Relaxed structures: CuTaS3

Biaxial strain was applied to CuTaS3 in the (001) plane. Positive strain is tensile. The atoms and the rest of the lattice relaxed, so that the only stress is the imposed one.

CuTaS3 (Pnma), -2% biaxial strain in the (001) plane, relaxed in PBEsol (GPAW):
{"group": "Pnma", "cell": {"a": 9.202, "b": 3.404, "c": 11.904}, "sites": [["Cu", "4c", 0.2288, 0.25, 0.2843], ["S", "4c", 0.0749, 0.75, 0.3215], ["S", "4c", 0.0853, 0.75, 0.9059], ["S", "4c", 0.2097, 0.75, 0.5994], ["Ta", "4c", 0.1087, 0.75, 0.13]]}

CuTaS3 (Pnma), -1% biaxial strain in the (001) plane, relaxed in PBEsol (GPAW):
{"group": "Pnma", "cell": {"a": 9.296, "b": 3.439, "c": 11.796}, "sites": [["Cu", "4c", 0.2266, 0.25, 0.2859], ["S", "4c", 0.0756, 0.75, 0.3238], ["S", "4c", 0.084, 0.75, 0.9046], ["S", "4c", 0.2137, 0.75, 0.5992], ["Ta", "4c", 0.108, 0.75, 0.1305]]}

CuTaS3 (Pnma), +1% biaxial strain in the (001) plane, relaxed in PBEsol (GPAW):
{"group": "Pnma", "cell": {"a": 9.484, "b": 3.509, "c": 11.603}, "sites": [["Cu", "4c", 0.224, 0.25, 0.2884], ["S", "4c", 0.0785, 0.75, 0.3278], ["S", "4c", 0.0814, 0.75, 0.9019], ["S", "4c", 0.2214, 0.75, 0.5981], ["Ta", "4c", 0.107, 0.75, 0.1311]]}

CuTaS3 (Pnma), +2% biaxial strain in the (001) plane, relaxed in PBEsol (GPAW):
{"group": "Pnma", "cell": {"a": 9.578, "b": 3.543, "c": 11.518}, "sites": [["Cu", "4c", 0.2233, 0.25, 0.2892], ["S", "4c", 0.0799, 0.75, 0.9005], ["S", "4c", 0.0806, 0.75, 0.3295], ["S", "4c", 0.225, 0.75, 0.5972], ["Ta", "4c", 0.1068, 0.75, 0.1312]]}

CuTaS3 (Pnma), +2% biaxial strain in the (001) plane, other dimensions held, relaxed in PBEsol (GPAW):
{"group": "Pnma", "cell": {"a": 9.578, "b": 3.543, "c": 11.696}, "sites": [["Cu", "4c", 0.2269, 0.25, 0.286], ["S", "4c", 0.0794, 0.75, 0.9008], ["S", "4c", 0.0838, 0.75, 0.3254], ["S", "4c", 0.2241, 0.75, 0.596], ["Ta", "4c", 0.1077, 0.75, 0.1302]]}
